Relaxed structures: VB2

In VB2, one B atom in 16 was replaced by C, O or P. All runs used one cell of 24 atoms, in which the atoms and the lattice relaxed.

C substituting for B in VB2 (P6/mmm), 1 in 16, relaxed in PBEsol (Quantum ESPRESSO):
{"group": "P-6m2", "cell": {"a": 5.928, "c": 6.009}, "sites": [["B", "1b", 0, 0, 0.5], ["B", "1e", "2/3", "1/3", 0], ["B", "1f", "2/3", "1/3", 0.5], ["B", "3j", 0, 0.5, 0], ["B", "3j", 0.1627, 0.3253, 0], ["B", "3k", 0, 0.5, 0.5], ["B", "3k", 0.1667, 0.3335, 0.5], ["C", "1a", 0, 0, 0], ["V", "2h", "1/3", "2/3", 0.249], ["V", "6n", 0.3345, 0.1672, 0.2508]]}

O substituting for B in VB2 (P6/mmm), 1 in 16, relaxed in PBEsol (Quantum ESPRESSO):
24
Lattice="5.1988 0.0007 -3.0791 -5.1316 0 -2.9628 0.0004 6.0356 -0.0007" pbc="T T T"
V 0.043 3.06 -5.918
V 0.044 6.004 -5.919
B -0.836 1.514 -4.516
B 0.881 1.514 -4.497
V 2.529 3.06 -4.483
B -0.848 4.532 -4.486
B 0.905 4.533 -4.54
V 2.53 6.004 -4.484
V -2.568 0.027 -4.449
V -2.568 3 -4.449
V 0.07 3.13 -3.093
V 0.069 5.935 -3.091
B -1.684 1.513 -2.981
B 1.755 1.514 -3.02
B 3.434 1.514 -2.994
B -3.432 4.531 -2.953
B -1.72 4.531 -2.957
B 1.735 4.532 -2.995
B 3.456 4.532 -3.033
B -3.446 1.513 -2.93
O -0.569 1.518 -1.987
B 0.849 1.513 -1.518
B -0.871 4.532 -1.464
B 0.846 4.531 -1.475

P substituting for B in VB2 (P6/mmm), 1 in 16, relaxed in PBEsol (Quantum ESPRESSO):
{"group": "P-6m2", "cell": {"a": 6.05, "c": 6.037}, "sites": [["B", "1b", 0, 0, 0.5], ["B", "1e", "2/3", "1/3", 0], ["B", "1f", "2/3", "1/3", 0.5], ["B", "3j", 0.1777, 0.3554, 0], ["B", "3j", 0.5012, 0.0023, 0], ["B", "3k", 0.0008, 0.5004, 0.5], ["B", "3k", 0.1664, 0.3328, 0.5], ["P", "1a", 0, 0, 0], ["V", "2h", "1/3", "2/3", 0.2548], ["V", "6n", 0.3421, 0.1711, 0.2547]]}
